Computed properties of Na3LiS4 (P-3m1)

The starting structure is that of NaS (P6_3/mmc), with 1/4 of the Na replaced by Li in one ordered arrangement.

How was it computed?
We optimised the atoms and lattice with plane-wave PBEsol in VASP, keeping the symmetry. We then ran G0W0@PBE (VASP) on the result. For comparison we relaxed it with the machine-learned potential PET-MAD-S 1.6+D3(BJ).

Computing times, on virtual CPUs of a shared server
Method | k-points | One run
PBEsol (VASP) | 7×7×3 | not given
MS2 (GPAW) | 7×7×3 | 1.8 min on 2 CPUs
HSE06@PBE (GPAW) | 4×4×2 | 56 s on 2 CPUs
G0W0@PBE (VASP) | 3×3×1 | not given
PET-MAD-S 1.6+D3(BJ) | n/a | under 1 s on 1 CPU
One run is the wall time to compute the 8-atom cell from scratch, at fixed geometry with those k-points, plus any analysis of its bands, orbitals and charges, which differs between methods.

A machine-learned potential finds that this structure, once disturbed, distorts and gains at least 11 meV per atom. The G0W0@PBE gap is rough, as its k-mesh is coarse. The formation energy's elemental references include the S8 molecule.

Where are the atoms?
data_Na3LiS4
_symmetry_space_group_name_H-M 'P-3m1'
_symmetry_Int_Tables_number 164
_cell_length_a 4.375
_cell_length_b 4.375
_cell_length_c 9.771
_cell_angle_alpha 90
_cell_angle_beta 90
_cell_angle_gamma 120
loop_
_atom_site_label
_atom_site_fract_x
_atom_site_fract_y
_atom_site_fract_z
Li1 0 0 0.5
Na1 0 0 0
Na2 0.3333 0.6667 0.2602
S1 0.6667 0.3333 0.3714
S2 0.6667 0.3333 0.1495

What is known of its stability?
At 0 K, PBEsol finds it unstable against strain.

What does the calculation predict?
Property | Method and value
Band gap (eV) | PBEsol gives 1.26, G0W0@PBE gives 2.91
Formation energy (eV/atom) | PBEsol gives −0.842, PET-MAD-S 1.6+D3(BJ) gives −1.098
Volume per atom (Å³) | PBEsol gives 20.24, PET-MAD-S 1.6+D3(BJ) gives 19.85
Harmonic-mean electron mass (m_e) | PBEsol gives 0.637

In PBEsol the gap is nearly direct; the valence edge is mainly S p; the conduction edge is mainly S p and S s.